Relaxed structures: NbW2Ge2Si4

A uniaxial stress strained NbW2Ge2Si4 along [010]. Positive strain is tensile. Indices refer to the conventional cell of the ordered crystal (Fmm2). The atoms and the rest of the lattice relaxed, so that the only stress is the imposed one.

NbW2Ge2Si4 (Fmm2), relaxed in PBEsol:
{"group": "Fmm2", "cell": {"a": 4.61, "b": 8.038, "c": 13.806}, "sites": [["Ge", "8c", 0, 0.1665, 0.8337], ["Nb", "4a", 0, 0, 0.6655], ["Si", "8c", 0, 0.1639, 0.1649], ["Si", "8c", 0, 0.1639, 0.5007], ["W", "4a", 0, 0, 0.0013], ["W", "4a", 0, 0, 0.3346]]}

NbW2Ge2Si4 (Fmm2), -0.75% uniaxial strain along [010], relaxed in r2SCAN:
{"group": "Fmm2", "cell": {"a": 4.638, "b": 7.975, "c": 13.886}, "sites": [["Ge", "8c", 0, 0.1665, 0.8338], ["Nb", "4a", 0, 0, 0.6655], ["Si", "8c", 0, 0.1635, 0.1648], ["Si", "8c", 0, 0.1637, 0.5006], ["W", "4a", 0, 0, 0.0014], ["W", "4a", 0, 0, 0.3346]]}

NbW2Ge2Si4 (Fmm2), -0.75% uniaxial strain along [010], relaxed in PBEsol:
{"group": "Fmm2", "cell": {"a": 4.618, "b": 7.977, "c": 13.826}, "sites": [["Ge", "8c", 0, 0.1666, 0.8337], ["Nb", "4a", 0, 0, 0.6655], ["Si", "8c", 0, 0.1639, 0.165], ["Si", "8c", 0, 0.1641, 0.5007], ["W", "4a", 0, 0, 0.0013], ["W", "4a", 0, 0, 0.3345]]}

NbW2Ge2Si4 (Fmm2), -1.5% uniaxial strain along [010], relaxed in r2SCAN:
{"group": "Fmm2", "cell": {"a": 4.645, "b": 7.915, "c": 13.906}, "sites": [["Ge", "8c", 0, 0.1666, 0.8338], ["Nb", "4a", 0, 0, 0.6654], ["Si", "8c", 0, 0.1635, 0.1648], ["Si", "8c", 0, 0.1639, 0.5006], ["W", "4a", 0, 0, 0.0014], ["W", "4a", 0, 0, 0.3346]]}

NbW2Ge2Si4 (Fmm2), -1.5% uniaxial strain along [010], relaxed in PBEsol:
{"group": "Fmm2", "cell": {"a": 4.625, "b": 7.917, "c": 13.846}, "sites": [["Ge", "8c", 0, 0.1666, 0.8337], ["Nb", "4a", 0, 0, 0.6655], ["Si", "8c", 0, 0.1639, 0.165], ["Si", "8c", 0, 0.1643, 0.5007], ["W", "4a", 0, 0, 0.0013], ["W", "4a", 0, 0, 0.3345]]}

NbW2Ge2Si4 (Fmm2), -2.25% uniaxial strain along [010], relaxed in r2SCAN:
{"group": "Fmm2", "cell": {"a": 4.652, "b": 7.855, "c": 13.927}, "sites": [["Ge", "8c", 0, 0.1666, 0.8338], ["Nb", "4a", 0, 0, 0.6654], ["Si", "8c", 0, 0.1635, 0.1649], ["Si", "8c", 0, 0.164, 0.5006], ["W", "4a", 0, 0, 0.0014], ["W", "4a", 0, 0, 0.3346]]}

NbW2Ge2Si4 (Fmm2), -2.25% uniaxial strain along [010], relaxed in PBEsol:
{"group": "Fmm2", "cell": {"a": 4.632, "b": 7.857, "c": 13.867}, "sites": [["Ge", "8c", 0, 0.1667, 0.8337], ["Nb", "4a", 0, 0, 0.6655], ["Si", "8c", 0, 0.1639, 0.165], ["Si", "8c", 0, 0.1644, 0.5007], ["W", "4a", 0, 0, 0.0014], ["W", "4a", 0, 0, 0.3345]]}

NbW2Ge2Si4 (Fmm2), -2.25% uniaxial strain along [010], other dimensions held, relaxed in r2SCAN:
{"group": "Fmm2", "cell": {"a": 4.631, "b": 7.855, "c": 13.867}, "sites": [["Ge", "8c", 0, 0.1667, 0.8338], ["Nb", "4a", 0, 0, 0.6655], ["Si", "8c", 0, 0.1637, 0.1649], ["Si", "8c", 0, 0.1642, 0.5007], ["W", "4a", 0, 0, 0.0014], ["W", "4a", 0, 0, 0.3345]]}

NbW2Ge2Si4 (Fmm2), -2.25% uniaxial strain along [010], other dimensions held, relaxed in PBEsol:
{"group": "Fmm2", "cell": {"a": 4.61, "b": 7.857, "c": 13.806}, "sites": [["Ge", "8c", 0, 0.1668, 0.8336], ["Nb", "4a", 0, 0, 0.6655], ["Si", "8c", 0, 0.1641, 0.165], ["Si", "8c", 0, 0.1645, 0.5007], ["W", "4a", 0, 0, 0.0013], ["W", "4a", 0, 0, 0.3345]]}
